Li5MnO4 (Aea2)

The starting structure is Materials Project mp-774621.

Method
VASP relaxed the atoms and the lattice in PBE+U, with PBE PAW potentials (Li_sv, O, Mn_pv), a 520 eV cutoff, Gaussian smearing of 0.05 eV, U = 3.9 eV on Mn d and 5×4×4 k-points along the computed cell's own vectors. r2SCAN was run once at that geometry, with no U, from the same starting spins. The spins are collinear and spin–orbit coupling is left out, so no moment has an orbital part. An atom's moment is the part within a sphere round it, so the atoms' moments needn't add up to the cell's. In a test, such moments on V to Ni lay typically 0.2 to 0.4 μB from measured ordered moments. In a test, a search of spin orders like the one below ended with antiparallel spins for three in four known antiferromagnets, and with parallel ones for seven in eight ferromagnets.

Computing times, on virtual CPUs of a shared Intel Xeon server
Method | k-points | Work | Runs | Total CPU time
PBE+U (VASP) | 5×4×4 | 1 cell of 20 atoms, relaxed | 3 | 17 min
r2SCAN (VASP) | 5×4×4 | 1 cell of 20 atoms, fixed geometry | 1 | 28 min
A total includes any relaxation, mostly from another method's geometry, and further runs for band edges, spin states, other properties or references, whose cells and meshes can differ.

The PBE+U formation energy is against the pure elements, each relaxed by the same method but with no U on Mn. It includes the fitted corrections of Wang et al. (2021) that the Materials Project uses: −0.687 eV for each O and −1.668 eV for each Mn. In a test on known compounds, such values lay typically 0.05 eV per atom from measured enthalpies, and over 0.18 in one case of ten. It doesn't show whether the crystal is stable against other compounds.

Structure
The crystal is orthorhombic, Aea2 (No. 41), with a = 4.592 Å, b = 9.096 Å, c = 9.575 Å. These and the sites are of the conventional cell, and the computed one has 20 atoms.

Element | Site | Position | Spin moment in PBE+U (μB) | Spin moment in r2SCAN (μB)
Li | 8b | 0.0278, 0.2095, 0.2468 | 0.00 | 0.00
Li | 8b | 0.4272, 0.2217, 0.4981 | 0.00 | 0.00
Li | 4a | 0, 0, 0.4807 | 0.00 | 0.00
O | 8b | 0.2135, 0.3646, 0.3716 | 0.02 | 0.05
O | 8b | 0.3573, 0.1425, 0.1241 | 0.02 | 0.05
Mn | 4a | 0, 0, 0.7539 | 3.75 | 3.57

Results
Property | Method and value
Net spin moment of the 20-atom cell | PBE+U gives 8.00 μB, r2SCAN gives 8.00 μB
Formation energy | PBE+U gives −2.086 eV/atom
Volume | PBE+U gives 10.00 Å³ per atom

In PBE+U the state given has parallel spins, and a gap at the computed k-points. Its spins started with sizes of 5 μB on Mn. The crystal was first relaxed from a start with parallel spins, and one other pattern of signs was then tried at that geometry. The first state is the one given. The other had antiparallel spins that cancel, and lay 4 meV per atom of Mn above it. So small a difference leaves the true order open. The relaxation kept the symmetry of the atoms and their starting spins. Any distortions of under 0.02 Å were then averaged out.